Relaxed structures: Ni2TlSe2

In Ni2TlSe2, every Tl atom was replaced by Al, K or Cs. Each began in the structure of Ni2TlSe2, and the atoms and the lattice relaxed within its symmetry.

Ni2TlSe2 (I4/mmm), relaxed in PBE (VASP):
{"group": "I4/mmm", "cell": {"a": 3.91, "c": 13.496}, "sites": [["Ni", "4d", 0, 0.5, 0.25], ["Se", "4e", 0, 0, 0.3498], ["Tl", "2a", 0, 0, 0]]}

Ni2TlSe2 (I4/mmm), relaxed in WC (GPAW):
{"group": "I4/mmm", "cell": {"a": 3.791, "c": 13.324}, "sites": [["Ni", "4d", 0, 0.5, 0.25], ["Se", "4e", 0, 0, 0.3541], ["Tl", "2a", 0, 0, 0]]}

Ni2TlSe2 (I4/mmm), relaxed in LDA (SIESTA):
{"group": "I4/mmm", "cell": {"a": 3.759, "c": 13.186}, "sites": [["Ni", "4d", 0, 0.5, 0.25], ["Se", "4e", 0, 0, 0.3563], ["Tl", "2a", 0, 0, 0]]}

Ni2AlSe2 (I4/mmm), unstable to distortion according to a learned potential, relaxed in WC (GPAW):
{"group": "I4/mmm", "cell": {"a": 3.558, "c": 13.165}, "sites": [["Al", "2a", 0, 0, 0], ["Ni", "4d", 0, 0.5, 0.25], ["Se", "4e", 0, 0, 0.3691]]}

Ni2AlSe2 (I4/mmm), unstable to distortion according to a learned potential, relaxed in LDA (SIESTA) (doubtful: it relaxed to a cell whose proportions differ from the given one's by over 8%):
{"group": "I4/mmm", "cell": {"a": 3.489, "c": 13.321}, "sites": [["Al", "2a", 0, 0, 0], ["Ni", "4d", 0, 0.5, 0.25], ["Se", "4e", 0, 0, 0.3708]]}

Ni2KSe2 (I4/mmm), relaxed in PBE (VASP):
{"group": "I4/mmm", "cell": {"a": 3.962, "c": 13.103}, "sites": [["K", "2a", 0, 0, 0], ["Ni", "4d", 0, 0.5, 0.25], ["Se", "4e", 0, 0, 0.3512]]}

Ni2CsSe2 (I4/mmm), spin-polarized, relaxed in PBE (VASP):
{"group": "I4/mmm", "cell": {"a": 4.038, "c": 14.386}, "sites": [["Cs", "2a", 0, 0, 0], ["Ni", "4d", 0, 0.5, 0.25], ["Se", "4e", 0, 0, 0.3391]]}

Ni2AlSe2 (I4/mmm), held on the lattice of Ni2TlSe2, relaxed in PBE (VASP):
{"group": "I4/mmm", "cell": {"a": 3.91, "c": 13.496}, "sites": [["Al", "2a", 0, 0, 0], ["Ni", "4d", 0, 0.5, 0.25], ["Se", "4e", 0, 0, 0.3529]]}
